Relaxed structures: Nb5Ru

In Nb5Ru, one Nb atom in 20 (site 1 of 3) was replaced by Sc, Mo or Ta. All runs used one cell of 24 atoms, in which the atoms and the lattice relaxed.

Nb5Ru (C2/m), relaxed in PBEsol:
{"group": "C2/m", "cell": {"a": 4.567, "b": 13.662, "c": 3.214, "beta": 90.07}, "sites": [["Nb", "2a", 0, 0, 0], ["Nb", "4g", 0, 0.3373, 0], ["Nb", "4h", 0, 0.165, 0.5], ["Ru", "2d", 0, 0.5, 0.5]]}

Sc substituting for Nb (site 1 of 3) in Nb5Ru (C2/m), 1 in 20, relaxed in PBEsol:
{"group": "C2/m", "cell": {"a": 7.864, "b": 13.825, "c": 7.871, "beta": 109.63}, "sites": [["Nb", "2d", 0, 0.5, 0.5], ["Nb", "4g", 0, 0.3377, 0], ["Nb", "4h", 0, 0.1632, 0.5], ["Nb", "4i", 0.2492, 0, 0.7496], ["Nb", "8j", 0.1244, 0.3351, 0.3752], ["Nb", "8j", 0.1275, 0.1688, 0.873], ["Nb", "8j", 0.2478, 0.1611, 0.2492], ["Ru", "4i", 0.1213, 0.5, 0.8743], ["Ru", "4i", 0.1253, 0, 0.3787], ["Sc", "2a", 0, 0, 0]]}

Sc substituting for Nb (site 1 of 3) in Nb5Ru (C2/m), 1 in 20, relaxed in r2SCAN:
{"group": "C2/m", "cell": {"a": 7.917, "b": 14.025, "c": 7.927, "beta": 109.87}, "sites": [["Nb", "2d", 0, 0.5, 0.5], ["Nb", "4g", 0, 0.3382, 0], ["Nb", "4h", 0, 0.1627, 0.5], ["Nb", "4i", 0.2491, 0, 0.7497], ["Nb", "8j", 0.1245, 0.3347, 0.3749], ["Nb", "8j", 0.1277, 0.1694, 0.8732], ["Nb", "8j", 0.2476, 0.1602, 0.2494], ["Ru", "4i", 0.1207, 0.5, 0.8741], ["Ru", "4i", 0.1254, 0, 0.3793], ["Sc", "2a", 0, 0, 0]]}

Mo substituting for Nb (site 1 of 3) in Nb5Ru (C2/m), 1 in 20, relaxed in PBEsol:
{"group": "C2/m", "cell": {"a": 7.874, "b": 13.596, "c": 7.882, "beta": 108.98}, "sites": [["Mo", "2a", 0, 0, 0], ["Nb", "2d", 0, 0.5, 0.5], ["Nb", "4g", 0, 0.3368, 0], ["Nb", "4h", 0, 0.1625, 0.5], ["Nb", "4i", 0.2485, 0, 0.7521], ["Nb", "8j", 0.1237, 0.1631, 0.8767], ["Nb", "8j", 0.1254, 0.3348, 0.3743], ["Nb", "8j", 0.2496, 0.3377, 0.7499], ["Ru", "4i", 0.1253, 0.5, 0.8747], ["Ru", "4i", 0.1255, 0, 0.3747]]}

Mo substituting for Nb (site 1 of 3) in Nb5Ru (C2/m), 1 in 20, relaxed in r2SCAN:
{"group": "C2/m", "cell": {"a": 7.929, "b": 13.689, "c": 7.967, "beta": 108.91}, "sites": [["Mo", "2a", 0, 0, 0], ["Nb", "2d", 0, 0.5, 0.5], ["Nb", "4g", 0, 0.3372, 0], ["Nb", "4h", 0, 0.162, 0.5], ["Nb", "4i", 0.2487, 0, 0.7522], ["Nb", "8j", 0.1235, 0.163, 0.877], ["Nb", "8j", 0.1254, 0.3345, 0.3741], ["Nb", "8j", 0.2494, 0.3381, 0.7496], ["Ru", "4i", 0.1253, 0.5, 0.8746], ["Ru", "4i", 0.1256, 0, 0.3748]]}

Ta substituting for Nb (site 1 of 3) in Nb5Ru (C2/m), 1 in 20, relaxed in PBEsol:
{"group": "C2/m", "cell": {"a": 7.883, "b": 13.685, "c": 7.877, "beta": 109.28}, "sites": [["Nb", "2d", 0, 0.5, 0.5], ["Nb", "4g", 0, 0.3375, 0], ["Nb", "4h", 0, 0.1629, 0.5], ["Nb", "4i", 0.2497, 0, 0.75], ["Nb", "8j", 0.1249, 0.3353, 0.3752], ["Nb", "8j", 0.1253, 0.1657, 0.8744], ["Nb", "8j", 0.2492, 0.1625, 0.2494], ["Ru", "4i", 0.1243, 0, 0.3737], ["Ru", "4i", 0.1264, 0.5, 0.8756], ["Ta", "2a", 0, 0, 0]]}

Ta substituting for Nb (site 1 of 3) in Nb5Ru (C2/m), 1 in 20, relaxed in r2SCAN:
{"group": "C2/m", "cell": {"a": 7.928, "b": 13.841, "c": 7.945, "beta": 109.41}, "sites": [["Nb", "2d", 0, 0.5, 0.5], ["Nb", "4g", 0, 0.338, 0], ["Nb", "4h", 0, 0.1624, 0.5], ["Nb", "4i", 0.2493, 0, 0.7502], ["Nb", "8j", 0.1248, 0.3352, 0.3753], ["Nb", "8j", 0.1254, 0.1659, 0.8744], ["Nb", "8j", 0.249, 0.162, 0.2492], ["Ru", "4i", 0.1242, 0, 0.3734], ["Ru", "4i", 0.1267, 0.5, 0.8757], ["Ta", "2a", 0, 0, 0]]}
